Relaxed structures from a DFT study of Sr on Si's site in SiO2 (P3221)

They can include metastable forms and reference structures, such as a clean host or a free molecule. Learned potentials proposed many of the starting structures, and made any amorphous part.

A periodic cell (48 O, 23 Si and 1 Sr atoms), relaxed in HSE06:
72
Lattice="-4.9196 -8.521 0 -9.8392 0 0 0 0 -10.8317" pbc="T T T"
Si -3.629 -6.05 -10.826
Si -10.873 -1.939 -10.533
O -7.212 -6.013 -10.29
O -12.022 -5.749 -10.208
O -4.747 -1.766 -10.042
O -7.19 -2.641 -9.947
O -9.649 -6.845 -9.764
O -4.704 -6.48 -9.647
O -2.237 -2.379 -9.576
O -9.58 -1.594 -9.543
Si -11.139 -6.64 -9.128
Si -6.215 -6.25 -9.093
Si -8.399 -2.581 -8.937
Si -3.69 -2.191 -8.915
O -11.889 -7.96 -8.809
O -9.102 -3.98 -8.616
O -6.611 -7.611 -8.285
O -4.048 -3.544 -8.118
O -6.154 -5.051 -8.028
O -3.581 -0.971 -7.87
O -10.921 -5.659 -7.825
Sr -13.875 -8.212 -7.732
O -7.96 -1.983 -7.418
Si -9.929 -4.525 -7.314
Si -7.466 -8.483 -7.199
Si -4.911 -4.494 -7.136
O -6.598 -1.662 -7.087
O -4.07 -5.751 -6.571
O -10.692 -3.288 -6.616
O -1.34 -0.757 -6.456
O -8.325 -7.608 -6.186
O -8.847 -5.055 -6.25
O -5.515 -3.692 -5.89
O -13.149 -8.062 -5.58
Si -6.195 -2.27 -5.554
Si -1.242 -2.131 -5.577
Si -8.423 -6.268 -5.297
Si -13.31 -6.558 -5.228
O -2.683 -2.45 -4.961
O -11.928 -5.807 -4.817
O -6.967 -5.991 -4.696
O -7.502 -2.439 -4.676
O -5.07 -1.487 -4.673
O -10.035 -1.877 -4.399
O -9.469 -6.465 -4.1
O -4.484 -6.328 -3.981
Si -3.804 -2.139 -3.851
Si -10.955 -6.104 -3.579
Si -8.633 -2.023 -3.623
Si -5.991 -6.346 -3.467
O -4.206 -3.526 -3.135
O -6.402 -7.763 -2.823
O -11.413 -7.34 -2.665
O -10.94 -4.737 -2.714
O -3.206 -1.181 -2.699
O -8.298 -0.731 -2.737
O -8.76 -3.266 -2.61
O -6.117 -5.2 -2.343
Si -5.059 -4.082 -1.883
Si -12.412 -8.238 -1.792
Si -9.828 -4.09 -1.752
Si -2.4 -0.096 -1.82
O -5.875 -2.832 -1.316
O -8.421 -7.731 -1.069
O -13.472 -7.279 -1.039
O -9.073 -5.244 -0.979
O -4.126 -4.696 -0.716
O -10.516 -3.145 -0.665
O -6.639 -0.501 -0.668
O -1.446 -0.7 -0.643
Si -8.627 -6.474 -0.093
Si -6.108 -1.88 -0.053

A periodic cell (48 O, 23 Si and 1 Sr atoms, charge -2), relaxed in HSE06:
72
Lattice="-4.9196 -8.521 0 -9.8392 0 0 0 0 -10.8317" pbc="T T T"
Si -13.382 -6.223 -10.79
Si -6.201 -1.976 -10.699
O -9.504 -2.167 -10.436
O -11.856 -5.977 -10.348
O -4.707 -1.705 -10.153
O -6.955 -5.894 -10.149
O -2.242 -2.568 -9.84
O -9.37 -6.738 -9.724
O -4.495 -6.508 -9.515
O -7.172 -2.528 -9.535
Si -10.911 -6.747 -9.233
Si -8.742 -2.58 -9.055
Si -3.608 -2.168 -9.081
O -11.408 -8.197 -9.013
Si -5.969 -6.265 -8.894
O -9.166 -4.105 -8.628
O -6.448 -7.661 -8.26
O -4.094 -3.451 -8.254
O -3.35 -0.965 -8.067
O -10.957 -5.799 -7.878
O -9.192 -1.675 -7.881
O -6.04 -5.055 -7.821
Si -10.034 -4.585 -7.345
Si -7.318 -8.519 -7.223
Sr -7.849 -0.007 -7.221
Si -5.115 -3.934 -7.092
O -4.252 -6.838 -6.58
O -10.959 -3.46 -6.622
O -6.035 -2.716 -6.562
O -8.273 -7.55 -6.386
O -9.02 -5.067 -6.178
O -1.536 -0.857 -6.178
O -4.255 -4.418 -5.805
Si -10.891 -2.253 -5.547
Si -8.529 -6.355 -5.362
Si -3.819 -5.944 -5.393
O -6.486 -0.32 -5.425
Si -5.989 -1.77 -5.205
O -12.09 -5.994 -4.906
O -9.415 -2.009 -4.93
O -4.448 -1.78 -4.714
O -7.161 -5.961 -4.604
O -9.625 -6.824 -4.288
O -2.034 -2.626 -4.292
O -6.937 -2.539 -4.093
O -4.585 -6.373 -4.019
Si -11.119 -6.55 -3.745
Si -8.464 -2.295 -3.652
Si -3.457 -2.308 -3.591
Si -6.081 -6.371 -3.483
O -8.985 -3.648 -2.961
O -11.659 -7.785 -2.874
O -6.421 -7.847 -2.938
O -4.123 -3.573 -2.849
O -10.938 -5.379 -2.636
O -8.599 -1.069 -2.594
O -3.312 -1.146 -2.472
O -6.11 -5.294 -2.288
Si -9.994 -4.322 -1.908
Si -7.675 0 -1.805
Si -2.417 -0.001 -1.803
Si -5.074 -4.2 -1.706
O -11.036 -3.23 -1.331
O -8.233 -7.378 -1.133
O -13.516 -7.448 -1.018
O -6.021 -3.144 -0.98
O -9.045 -4.95 -0.763
O -6.745 -0.74 -0.733
O -1.502 -0.677 -0.667
O -4.066 -4.871 -0.649
Si -11.003 -2.158 -0.131
Si -8.378 -6.213 -0.017

A periodic cell (48 O, 23 Si and 1 Sr atoms, charge -1, net moment 1 μB), relaxed in HSE06:
72
Lattice="-4.9196 -8.521 0 -9.8392 0 0 0 0 -10.8317" pbc="T T T"
Si -13.46 -6.318 -10.798
Si -8.499 -6.281 -10.789
Si -6.106 -2.087 -10.791
O -9.433 -2.281 -10.581
O -11.988 -6.234 -10.157
O -4.637 -1.786 -10.191
O -7.166 -5.91 -9.974
O -9.538 -6.957 -9.76
O -2.154 -2.605 -9.828
O -4.694 -6.508 -9.638
O -7.085 -2.576 -9.623
Si -8.652 -2.521 -9.169
Si -3.532 -2.204 -9.094
Si -10.96 -6.736 -9.03
Si -6.05 -6.213 -8.844
O -9.045 -3.991 -8.548
O -11.541 -8.169 -8.442
O -4.014 -3.447 -8.208
O -9.137 -1.448 -8.174
O -6.368 -7.581 -8.052
O -3.288 -0.946 -8.127
O -10.806 -5.711 -7.815
O -6.032 -4.998 -7.787
Si -9.921 -4.475 -7.293
Si -7.368 -8.491 -7.196
Si -5.102 -3.872 -7.083
O -13.457 -6.306 -6.973
O -6.019 -2.619 -6.657
O -10.901 -3.361 -6.63
Sr -8.692 -0.027 -6.591
O -8.401 -7.562 -6.407
O -1.508 -0.789 -6.154
O -8.977 -5.001 -6.095
O -4.382 -4.28 -5.672
O -6.636 -0.278 -5.584
Si -3.682 -5.744 -5.526
Si -10.944 -2.219 -5.5
Si -8.585 -6.367 -5.346
Si -6.056 -1.696 -5.303
O -9.47 -1.973 -4.861
O -12.119 -5.778 -4.703
O -4.548 -1.632 -4.694
O -7.199 -6.065 -4.599
O -4.657 -6.688 -4.546
O -9.7 -6.823 -4.295
O -2.129 -2.567 -4.323
O -6.983 -2.535 -4.204
Si -11.149 -6.533 -3.664
Si -5.985 -6.515 -3.654
Si -8.467 -2.372 -3.627
Si -3.535 -2.206 -3.61
O -6.335 -7.929 -2.963
O -8.986 -3.744 -2.959
O -11.725 -7.843 -2.931
O -4.066 -3.535 -2.896
O -10.915 -5.499 -2.453
O -5.815 -5.429 -2.483
O -8.548 -1.194 -2.52
O -3.347 -1.079 -2.468
Si -10.001 -4.348 -1.85
Si -7.3 -8.508 -1.804
Si -4.945 -4.273 -1.788
Si -7.638 -0.078 -1.788
O -11.065 -3.223 -1.391
O -8.168 -7.332 -1.14
O -5.959 -3.263 -1.06
O -13.513 -7.553 -1.01
O -3.93 -4.933 -0.724
O -6.64 -0.762 -0.717
O -1.499 -0.685 -0.653
O -9.125 -4.964 -0.64
Si -10.966 -2.176 -0.168

A periodic cell (48 O, 23 Si and 1 Sr atoms, charge -1, net moment 1 μB), relaxed in HSE06:
72
Lattice="-4.9196 -8.521 0 -9.8392 0 0 0 0 -10.8317" pbc="T T T"
Si -3.62 -6.252 -10.809
Si -6.192 -1.997 -10.727
O -9.495 -2.225 -10.531
O -11.927 -6.105 -10.289
O -6.982 -5.895 -10.145
O -4.725 -1.72 -10.122
O -2.232 -2.574 -9.854
O -9.404 -6.746 -9.741
O -7.175 -2.531 -9.564
O -4.539 -6.583 -9.532
Si -10.883 -6.602 -9.176
Si -8.757 -2.614 -9.14
Si -3.597 -2.202 -9.077
Si -6.001 -6.283 -8.893
O -11.39 -8.132 -8.804
O -9.155 -4.128 -8.642
O -6.477 -7.678 -8.262
O -4.056 -3.505 -8.268
O -9.285 -1.701 -8.006
O -3.373 -0.999 -8.046
O -10.94 -5.739 -7.823
O -6.027 -5.071 -7.828
Si -9.987 -4.516 -7.301
Si -2.435 -0.002 -7.219
Si -5.089 -3.959 -7.1
Sr -8.122 -0.095 -7.048
O -4.261 -6.755 -6.562
O -10.928 -3.414 -6.59
O -6.014 -2.735 -6.597
O -8.31 -7.523 -6.419
O -8.979 -5.022 -6.154
O -1.537 -0.82 -6.166
O -4.23 -4.378 -5.784
O -6.402 -0.311 -5.593
Si -10.898 -2.208 -5.511
Si -8.516 -6.342 -5.362
Si -3.802 -5.895 -5.353
Si -5.957 -1.761 -5.267
O -12.074 -5.992 -4.88
O -9.409 -1.92 -4.924
O -4.44 -1.775 -4.716
O -7.133 -5.981 -4.621
O -9.611 -6.812 -4.29
O -2.024 -2.601 -4.264
O -6.941 -2.49 -4.154
O -4.57 -6.366 -3.993
Si -11.101 -6.569 -3.728
Si -8.453 -2.294 -3.658
Si -3.466 -2.309 -3.583
Si -6.076 -6.386 -3.479
O -9.01 -3.662 -3.015
O -11.636 -7.85 -2.908
O -6.432 -7.861 -2.941
O -4.103 -3.605 -2.861
O -10.931 -5.438 -2.582
O -3.347 -1.154 -2.453
O -8.555 -1.126 -2.535
O -6.121 -5.306 -2.279
Si -10.001 -4.32 -1.927
Si -7.651 -0.011 -1.797
Si -2.438 -0.006 -1.807
Si -5.075 -4.207 -1.728
O -11.072 -3.243 -1.368
O -13.519 -7.433 -1.075
O -8.256 -7.377 -1.137
O -6.015 -3.097 -1.056
O -9.052 -4.927 -0.759
O -1.514 -0.675 -0.673
O -4.1 -4.865 -0.617
O -6.747 -0.663 -0.62
Si -11.016 -2.166 -0.171
Si -8.388 -6.205 -0.038

A periodic cell (48 O, 23 Si and 1 Sr atoms, charge +2), relaxed in DD-RSH-CAM:
72
Lattice="-4.9196 -8.521 0 -9.8392 0 0 0 0 -10.8317" pbc="T T T"
Si -10.79 -2.073 -10.548
O -7.288 -5.944 -10.248
O -12.201 -5.866 -10.125
O -4.685 -1.804 -10.067
O -9.716 -6.692 -9.872
O -7.121 -2.58 -9.899
O -4.809 -6.582 -9.709
O -2.179 -2.419 -9.606
O -9.541 -1.627 -9.532
Si -11.07 -6.371 -9.142
Si -6.27 -6.23 -9.11
Si -3.617 -2.195 -8.958
Si -8.32 -2.537 -8.91
O -11.801 -7.772 -8.639
O -8.956 -3.911 -8.476
O -6.66 -7.547 -8.254
O -6.08 -5.036 -8.095
O -4.006 -3.503 -8.122
O -10.878 -5.46 -7.86
O -3.512 -0.97 -7.939
Sr -14.118 -8.235 -7.805
O -7.913 -1.782 -7.461
Si -7.524 -8.44 -7.205
Si -9.871 -4.382 -7.241
Si -4.907 -4.426 -7.199
O -6.597 -1.536 -7.027
O -4.073 -5.681 -6.58
O -10.641 -3.144 -6.604
O -1.394 -0.653 -6.412
O -8.444 -7.565 -6.277
O -8.935 -5.029 -6.149
O -5.575 -3.677 -5.982
O -13.068 -7.923 -5.603
Si -6.195 -2.275 -5.552
Si -1.228 -2.03 -5.545
Si -8.54 -6.305 -5.294
Si -13.389 -6.336 -5.204
O -2.62 -2.402 -4.896
O -7.108 -6.108 -4.658
O -12.024 -5.751 -4.706
O -7.498 -2.426 -4.696
O -5.042 -1.558 -4.691
O -9.957 -1.743 -4.453
O -9.615 -6.523 -4.153
O -4.651 -6.535 -4.114
Si -3.79 -2.148 -3.834
Si -8.614 -2.035 -3.632
Si -6.112 -6.421 -3.467
Si -11.003 -6.095 -3.508
O -4.191 -3.54 -3.149
O -8.203 -0.774 -2.764
O -6.47 -7.775 -2.728
O -10.934 -4.744 -2.664
O -3.268 -1.178 -2.68
O -11.481 -7.31 -2.614
O -8.825 -3.252 -2.642
O -6.086 -5.208 -2.453
Si -5.047 -4.128 -1.931
Si -12.377 -8.312 -1.771
Si -9.762 -4.163 -1.753
Si -2.389 -0.207 -1.767
O -5.837 -2.928 -1.273
O -8.969 -5.424 -1.231
O -13.457 -7.436 -0.975
O -8.295 -7.888 -0.843
O -4.15 -4.847 -0.811
O -1.36 -0.959 -0.776
O -6.578 -0.562 -0.672
O -10.305 -3.365 -0.488
Si -8.592 -6.498 -0.153
Si -6.037 -1.933 -0.064
Si -3.742 -6.165 -0.04

A periodic cell (48 O, 23 Si and 1 Sr atoms, charge -1, net moment 1 μB), relaxed in DD-RSH-CAM:
72
Lattice="-4.9196 -8.521 0 -9.8392 0 0 0 0 -10.8317" pbc="T T T"
Si -3.638 -6.271 -10.823
Si -6.202 -2.013 -10.734
O -9.573 -2.267 -10.455
O -11.979 -6.072 -10.278
O -7.03 -5.905 -10.084
O -4.795 -1.673 -10.062
O -2.323 -2.542 -9.912
O -9.445 -6.725 -9.784
O -4.586 -6.549 -9.578
O -7.221 -2.522 -9.62
Si -10.898 -6.544 -9.22
Si -8.76 -2.615 -9.119
Si -3.623 -2.13 -9.084
O -11.419 -8.076 -8.902
Si -6 -6.249 -8.88
O -9.141 -4.108 -8.608
O -6.453 -7.599 -8.182
O -4.061 -3.383 -8.222
O -3.315 -0.908 -8.126
O -9.2 -1.691 -7.984
O -10.921 -5.715 -7.868
O -5.959 -5.02 -7.865
Si -9.96 -4.543 -7.301
Si -2.389 0.001 -7.216
Si -5.069 -3.921 -7.099
Sr -8.04 -0.084 -7.042
O -4.202 -6.758 -6.586
O -10.86 -3.455 -6.56
O -6.004 -2.75 -6.55
O -8.258 -7.609 -6.338
O -8.977 -5.139 -6.206
O -1.515 -0.894 -6.238
O -4.218 -4.394 -5.823
Si -10.89 -2.237 -5.523
O -6.462 -0.381 -5.482
Si -8.544 -6.407 -5.352
Si -3.817 -5.895 -5.378
Si -5.993 -1.817 -5.211
O -9.443 -1.962 -4.883
O -12.131 -6.004 -4.841
O -4.494 -1.816 -4.668
O -7.225 -6.003 -4.559
O -9.685 -6.842 -4.345
O -2.062 -2.588 -4.321
O -4.649 -6.321 -4.069
O -6.982 -2.545 -4.138
Si -11.125 -6.551 -3.732
Si -8.47 -2.284 -3.645
Si -3.458 -2.289 -3.59
Si -6.106 -6.341 -3.483
O -11.647 -7.773 -2.852
O -6.403 -7.786 -2.882
O -9.009 -3.598 -2.931
O -4.07 -3.549 -2.824
O -10.876 -5.401 -2.649
O -8.527 -1.077 -2.59
O -3.281 -1.107 -2.521
O -6.099 -5.24 -2.331
Si -9.983 -4.332 -1.915
Si -7.638 -0.014 -1.804
Si -2.39 -0.005 -1.81
Si -5.041 -4.2 -1.743
O -11.058 -3.312 -1.313
O -8.19 -7.426 -1.071
O -13.486 -7.494 -1.013
O -5.934 -3.136 -0.992
O -9.042 -4.995 -0.796
O -4.087 -4.936 -0.701
O -6.741 -0.737 -0.696
O -1.482 -0.746 -0.736
Si -11.047 -2.206 -0.168
Si -8.382 -6.23 -0.033

A periodic cell (48 O, 23 Si and 1 Sr atoms, charge -2), relaxed in DD-RSH-CAM:
72
Lattice="-4.9196 -8.521 0 -9.8392 0 0 0 0 -10.8317" pbc="T T T"
Si -13.399 -6.248 -10.798
Si -6.205 -1.987 -10.704
O -9.573 -2.221 -10.396
O -11.913 -5.946 -10.318
O -6.998 -5.913 -10.103
O -4.766 -1.687 -10.09
O -2.315 -2.539 -9.891
O -9.429 -6.682 -9.766
O -4.544 -6.521 -9.568
O -7.22 -2.505 -9.59
Si -10.939 -6.689 -9.245
Si -8.753 -2.578 -9.059
Si -3.624 -2.121 -9.079
O -11.429 -8.12 -9.014
Si -5.97 -6.251 -8.897
O -9.136 -4.081 -8.594
O -6.442 -7.597 -8.198
O -4.073 -3.363 -8.204
O -3.299 -0.904 -8.128
O -10.942 -5.749 -7.909
O -5.955 -5.028 -7.868
O -9.156 -1.665 -7.902
Si -9.998 -4.591 -7.342
Si -7.288 -8.52 -7.223
Sr -7.831 -0.007 -7.223
Si -5.079 -3.928 -7.095
O -4.216 -6.847 -6.561
O -10.873 -3.487 -6.574
O -6.021 -2.766 -6.531
O -8.223 -7.614 -6.323
O -8.999 -5.157 -6.229
O -1.528 -0.921 -6.241
O -4.225 -4.44 -5.839
Si -10.891 -2.266 -5.544
Si -8.546 -6.403 -5.363
Si -3.829 -5.945 -5.389
O -6.509 -0.397 -5.424
Si -6.018 -1.828 -5.194
O -12.138 -6.017 -4.851
O -9.462 -1.996 -4.876
O -4.508 -1.836 -4.673
O -7.234 -5.989 -4.553
O -9.684 -6.842 -4.351
O -2.077 -2.606 -4.337
O -4.655 -6.321 -4.06
O -6.994 -2.572 -4.123
Si -11.124 -6.54 -3.739
Si -8.481 -2.271 -3.643
Si -3.463 -2.291 -3.595
Si -6.113 -6.332 -3.478
O -6.406 -7.777 -2.876
O -9.002 -3.571 -2.899
O -11.637 -7.742 -2.837
O -4.089 -3.527 -2.8
O -10.866 -5.364 -2.683
O -8.539 -1.032 -2.625
O -3.268 -1.1 -2.538
O -6.108 -5.225 -2.333
Si -9.973 -4.326 -1.899
Si -7.634 -0.001 -1.805
Si -2.391 -0.001 -1.803
Si -5.052 -4.197 -1.715
O -11.035 -3.299 -1.286
O -8.186 -7.421 -1.068
O -13.455 -7.486 -0.985
O -5.948 -3.16 -0.931
O -9.012 -4.996 -0.812
O -6.722 -0.784 -0.771
O -4.083 -4.949 -0.712
O -1.487 -0.747 -0.73
Si -11.035 -2.197 -0.136
Si -8.384 -6.229 -0.013

A periodic cell (48 O and 24 Si atoms), relaxed in HSE06:
72
Lattice="-4.9196 -8.521 0 -9.8392 0 0 0 0 -10.8317" pbc="T T T"
O -7.062 -6.058 -10.207
O -11.992 -6.025 -10.199
O -9.524 -1.776 -10.207
O -4.618 -1.788 -10.206
O -4.6 -6.782 -9.684
O -9.531 -6.719 -9.653
O -7.071 -2.512 -9.666
O -2.148 -2.474 -9.671
Si -10.993 -6.497 -9.024
Si -6.051 -6.52 -9.039
Si -8.527 -2.256 -9.034
Si -3.606 -2.239 -9.033
O -11.495 -7.881 -8.373
O -6.557 -7.883 -8.352
O -9.051 -3.626 -8.373
O -4.093 -3.607 -8.344
O -10.944 -5.367 -7.875
O -5.987 -5.364 -7.919
O -8.457 -1.121 -7.893
O -3.554 -1.085 -7.908
Si -12.444 -8.512 -7.233
Si -7.534 -8.494 -7.226
Si -10.002 -4.236 -7.223
Si -5.057 -4.248 -7.224
O -13.38 -7.377 -6.585
O -8.469 -7.344 -6.6
O -10.937 -3.09 -6.591
O -6.005 -3.112 -6.586
O -9.086 -4.86 -6.052
O -4.162 -4.893 -6.056
O -6.608 -0.622 -6.067
O -1.724 -0.612 -6.044
Si -3.636 -6.273 -5.415
Si -8.554 -6.243 -5.426
Si -6.094 -2.003 -5.42
Si -1.186 -1.99 -5.416
O -7.102 -6.001 -4.775
O -4.648 -1.754 -4.753
O -9.575 -1.743 -4.767
O -12.031 -6.025 -4.748
O -9.559 -6.764 -4.279
O -4.655 -6.79 -4.278
O -7.115 -2.504 -4.277
O -2.188 -2.511 -4.268
Si -11.006 -6.535 -3.612
Si -6.101 -6.525 -3.623
Si -8.563 -2.257 -3.62
Si -3.637 -2.272 -3.611
O -11.507 -7.926 -2.975
O -6.644 -7.899 -2.988
O -4.148 -3.656 -2.97
O -9.082 -3.638 -2.98
O -6.006 -5.42 -2.454
O -8.475 -1.142 -2.459
O -10.917 -5.426 -2.446
O -3.556 -1.166 -2.443
Si -9.985 -4.282 -1.81
Si -5.077 -4.277 -1.809
Si -7.526 -0.014 -1.814
Si -2.619 -0.021 -1.81
O -13.363 -7.377 -1.18
O -6.018 -3.141 -1.165
O -8.482 -7.432 -1.129
O -10.923 -3.161 -1.137
O -9.019 -4.908 -0.685
O -1.643 -0.643 -0.685
O -4.145 -4.891 -0.645
O -6.603 -0.642 -0.65
Si -13.444 -6.269 -0.013
Si -8.526 -6.278 -0.003
Si -10.981 -2.011 -0.01
Si -6.079 -2.021 -0.006

A periodic cell (48 O and 24 Si atoms), relaxed in DD-RSH-CAM:
72
Lattice="-4.9196 -8.521 0 -9.8392 0 0 0 0 -10.8317" pbc="T T T"
Si -13.457 -6.309 -10.817
Si -8.534 -6.283 -10.818
Si -10.982 -2.016 -10.824
Si -6.074 -2.049 -10.809
O -12.051 -6.03 -10.126
O -7.125 -6.041 -10.121
O -9.566 -1.779 -10.139
O -4.664 -1.785 -10.122
O -4.664 -6.754 -9.702
O -9.59 -6.719 -9.709
O -7.118 -2.494 -9.692
O -2.193 -2.449 -9.71
Si -10.997 -6.465 -9.015
Si -6.068 -6.475 -9.011
Si -8.529 -2.218 -9.013
Si -3.602 -2.208 -9.014
O -11.472 -7.807 -8.308
O -6.544 -7.804 -8.28
O -4.055 -3.551 -8.295
O -9.022 -3.548 -8.293
O -10.874 -5.316 -7.92
O -5.93 -5.307 -7.937
O -8.402 -1.06 -7.929
O -3.489 -1.049 -7.929
Si -12.4 -8.501 -7.216
Si -7.503 -8.483 -7.205
Si -9.963 -4.227 -7.205
Si -4.998 -4.238 -7.212
O -13.327 -7.419 -6.511
O -8.44 -7.384 -6.538
O -10.89 -3.127 -6.528
O -5.916 -3.142 -6.52
O -9.064 -4.912 -6.082
O -4.1 -4.941 -6.102
O -6.568 -0.674 -6.112
O -1.704 -0.656 -6.074
Si -13.468 -6.288 -5.401
Si -8.567 -6.266 -5.409
Si -6.1 -2.021 -5.409
Si -1.207 -2.01 -5.403
O -12.072 -6.042 -4.683
O -7.155 -6.027 -4.72
O -9.647 -1.757 -4.69
O -4.728 -1.75 -4.646
O -7.191 -2.499 -4.355
O -9.607 -6.736 -4.298
O -4.699 -6.744 -4.315
O -2.263 -2.497 -4.316
Si -11.007 -6.49 -3.586
Si -6.103 -6.484 -3.615
Si -8.57 -2.227 -3.616
Si -3.647 -2.227 -3.579
O -11.469 -7.836 -2.879
O -6.581 -7.826 -2.91
O -9.038 -3.568 -2.902
O -4.108 -3.576 -2.878
O -10.871 -5.35 -2.482
O -5.964 -5.342 -2.514
O -8.399 -1.087 -2.518
O -3.476 -1.099 -2.47
Si -7.478 -8.515 -1.789
Si -9.947 -4.255 -1.79
Si -5.033 -4.276 -1.791
Si -7.476 -0.017 -1.79
O -13.318 -7.461 -1.073
O -8.403 -7.431 -1.081
O -10.867 -3.167 -1.087
O -5.95 -3.199 -1.069
O -4.117 -4.982 -0.7
O -9.012 -4.941 -0.694
O -6.564 -0.718 -0.692
O -1.618 -0.669 -0.694

A periodic cell (48 O, 23 Si and 1 Sr atoms, charge +4), relaxed in HSE06:
72
Lattice="-4.9196 -8.521 0 -9.8392 0 0 0 0 -10.8317" pbc="T T T"
Si -8.527 -6.267 -10.758
Si -1.404 -2.044 -10.823
O -9.664 -2.084 -10.423
O -4.765 -6.85 -10.053
O -7.173 -2.822 -10.148
O -12.159 -5.96 -10.006
O -7.184 -5.869 -10
Si -8.683 -3.26 -9.957
O -4.826 -1.637 -10.014
O -9.664 -6.851 -9.794
O -2.3 -2.224 -9.515
Si -11.065 -6.598 -9.063
Si -6.007 -6.546 -9.101
Si -3.768 -2.062 -8.882
O -9.083 -3.887 -8.559
O -11.42 -8.161 -8.51
O -6.616 -7.918 -8.533
O -4.169 -3.457 -8.21
O -12.739 -8.454 -7.924
O -5.592 -5.633 -7.846
O -10.792 -5.733 -7.7
O -3.716 -0.888 -7.717
O -7.768 -1.173 -7.499
Si -7.392 -8.448 -7.25
Si -9.953 -4.369 -7.288
Si -4.974 -4.336 -7.153
O -10.929 -3.238 -6.72
O -6.207 -3.488 -6.529
O -8.181 -7.27 -6.412
O -1.465 -0.662 -6.262
Sr -10.498 -8.011 -6.183
O -8.902 -4.761 -6.128
O -7.33 -1.133 -6.1
O -3.983 -4.691 -5.913
Si -1.232 -2.096 -5.585
Si -8.34 -6.033 -5.352
Si -6.496 -2.432 -5.397
O -5.1 -1.755 -4.811
O -2.534 -2.449 -4.679
O -9.786 -1.991 -4.657
O -6.98 -5.76 -4.599
O -9.553 -6.559 -4.358
Si -3.645 -5.146 -4.44
O -11.93 -5.485 -4.262
O -7.355 -2.844 -4.137
O -4.538 -6.373 -3.942
Si -3.839 -2.143 -3.834
Si -8.739 -2.289 -3.498
Si -10.872 -6.386 -3.405
Si -6.075 -6.386 -3.422
O -4.145 -3.809 -3.312
O -11.423 -7.883 -3.168
O -6.601 -7.837 -3.015
O -3.631 -1.052 -2.678
O -9.252 -3.521 -2.608
O -8.484 -0.992 -2.598
O -6.112 -5.314 -2.205
Si -12.398 -8.443 -1.957
O -10.608 -5.674 -1.997
Si -7.58 -8.486 -1.906
Si -5.023 -4.207 -1.823
Si -10.151 -4.223 -1.523
O -13.173 -7.164 -1.377
O -5.633 -2.8 -1.438
O -8.374 -7.237 -1.2
O -11.363 -3.344 -0.979
O -1.8 -0.718 -0.789
O -4.01 -4.756 -0.726
O -6.649 -0.557 -0.728
O -9.064 -4.613 -0.249
Si -3.611 -6.208 -0.122
Si -6.077 -1.933 -0.135

A periodic cell (48 O, 23 Si and 1 Sr atoms, charge +3, net moment 1 μB), relaxed in HSE06:
72
Lattice="-4.9196 -8.521 0 -9.8392 0 0 0 0 -10.8317" pbc="T T T"
Si -8.49 -6.251 -10.771
Si -1.379 -2.091 -10.795
O -9.64 -2.112 -10.391
O -7.129 -2.828 -10.151
O -12.121 -5.852 -10.101
O -4.767 -1.664 -10.054
O -4.744 -6.789 -10.003
O -7.161 -5.857 -9.983
Si -8.634 -3.28 -9.959
O -9.652 -6.781 -9.825
O -2.287 -2.336 -9.504
Si -11.078 -6.539 -9.113
Si -6.006 -6.53 -9.057
Si -3.762 -2.126 -8.886
O -11.527 -8.025 -8.605
O -8.996 -3.906 -8.551
O -6.607 -7.923 -8.513
O -4.244 -3.49 -8.211
O -13.361 -8.095 -7.962
O -8.789 -0.683 -7.937
O -5.604 -5.658 -7.773
O -10.822 -5.629 -7.769
O -3.695 -0.948 -7.752
Si -7.433 -8.468 -7.253
Si -9.922 -4.343 -7.295
Si -4.964 -4.359 -7.074
O -10.844 -3.152 -6.752
O -8.282 -7.304 -6.482
Sr -10.725 -8.042 -6.3
O -6.123 -3.603 -6.295
O -1.511 -0.631 -6.214
O -8.949 -4.808 -6.097
O -7.197 -1.198 -6.021
O -3.838 -4.745 -5.949
Si -10.988 -2.06 -5.567
Si -8.393 -6.114 -5.372
Si -6.449 -2.364 -5.32
O -4.968 -1.779 -4.75
O -9.666 -1.926 -4.701
O -7.008 -5.918 -4.641
O -2.386 -2.489 -4.6
Si -3.599 -5.158 -4.44
O -9.56 -6.651 -4.346
O -11.897 -5.53 -4.225
O -4.527 -6.373 -3.972
O -7.242 -2.9 -4.014
Si -3.731 -2.158 -3.815
Si -8.653 -2.304 -3.524
Si -10.849 -6.443 -3.38
Si -6.06 -6.417 -3.449
O -4.081 -3.839 -3.314
O -11.432 -7.91 -3.103
O -6.496 -7.872 -2.946
O -9.304 -3.533 -2.697
O -3.516 -1.102 -2.617
O -8.48 -1.047 -2.534
O -6.131 -5.296 -2.274
O -10.556 -5.705 -1.981
Si -12.415 -8.47 -1.917
Si -7.502 -8.509 -1.857
Si -5.034 -4.202 -1.878
Si -10.123 -4.23 -1.558
O -5.629 -2.796 -1.465
O -13.22 -7.203 -1.339
O -8.306 -7.244 -1.188
O -11.332 -3.357 -0.99
O -4.046 -4.759 -0.766
O -1.761 -0.72 -0.692
O -6.636 -0.556 -0.694
O -9.002 -4.589 -0.29
Si -3.61 -6.18 -0.127
Si -6.044 -1.937 -0.145
